Relaxed structures: SrSnO3

One point defect at a time was put into SrSnO3: Sn vacancy; Li interstitial. The perfect cell has 40 atoms. Its lattice was held, and the atoms relaxed.

A neutral Li interstitial in SrSnO3 (Pm-3m), 40-atom cell, relaxed in PBE (Quantum ESPRESSO):
{"group": "P4/mmm", "cell": {"a": 8.225, "c": 8.225}, "sites": [["Li", "1a", 0, 0, 0], ["O", "4l", 0, 0.2351, 0], ["O", "4m", 0, 0.2419, 0.5], ["O", "4n", 0.2432, 0.5, 0], ["O", "4o", 0.2446, 0.5, 0.5], ["O", "8r", 0.2522, 0.2522, 0.2505], ["Sn", "4j", 0.2503, 0.2503, 0], ["Sn", "4k", 0.2528, 0.2528, 0.5], ["Sr", "2g", 0, 0, 0.2964], ["Sr", "2h", 0.5, 0.5, 0.2474], ["Sr", "4i", 0, 0.5, 0.2502]]}
